Orthorhombic MgZn5GeO8 from first principles

MgZn5GeO8 was modelled from Mg6GeO8 (Fm-3m) by replacing 83.3% of the Mg by Zn in an ordered pattern.

Structure relaxed by PBEsol in the program VASP. Also run on that structure: the hybrid HSE06 (VASP). Relaxed separately: the machine-learned potential MACE-MPA-0 and r2SCAN (GPAW).

Computing times, on virtual CPUs of a shared AMD EPYC server
Method | k-points | One run
PBEsol (VASP) | 5×5×5 | not given
r2SCAN (GPAW) | 5×5×5 | 46 min on 8 CPUs
SCAN+rVV10 (VASP) | 5×5×5 | not given
PBE0 (VASP) | 3×3×3 | not given
HSE06 (VASP) | 3×3×3 | not given
MACE-MPA-0 | n/a | under 1 s on 1 CPU
One run is the wall time to compute the 15-atom cell from scratch, at fixed geometry with those k-points, plus any analysis of its bands, orbitals and charges, which differs between methods.

Orthorhombic, Immm (No. 71), with a = 6.007 Å, b = 6.008 Å, c = 8.488 Å
O 4j (1/2, 0, 0.248), 8n (0.227, 0.224, 0), 4i (0, 0, 0.226)
Zn 8k (1/4, 1/4, 1/4), 2d (0, 1/2, 0)
Mg 2b (1/2, 0, 0)
Ge 2a (0, 0, 0)

Mg has 6 O at 2.10 to 2.12 Å; Zn has 6 O at 2.12 to 2.15 Å; Ge has 6 O at 1.91 to 1.92 Å.

Property | Method and value
Band gap (eV) | PBEsol gives 1.46, HSE06 gives 3.37, r2SCAN gives 2.21
Formation energy (eV/atom) | PBEsol gives −1.677, MACE-MPA-0 gives −1.713, r2SCAN gives −1.792
Volume per atom (Å³) | PBEsol gives 10.21, MACE-MPA-0 gives 10.69, r2SCAN gives 10.16
Mean static permittivity | PBEsol gives 15.9
Bulk modulus (GPa) | PBEsol gives 162, MACE-MPA-0 gives 144
Harmonic-mean electron mass (m_e) | PBEsol gives 0.238
Harmonic-mean hole mass (m_e) | PBEsol gives 0.83
Mean electronic permittivity | PBEsol gives 4.40
Shear modulus (GPa) | PBEsol gives 67, MACE-MPA-0 gives 56

In PBEsol the gap is direct; the valence edge is mainly O p and Zn d; the conduction edge is mainly Zn s and O s. The force field rigid-ion Morse disagrees on the shear modulus, giving 93 GPa.

At 0 K, PBEsol finds no imaginary vibration at the zone centre.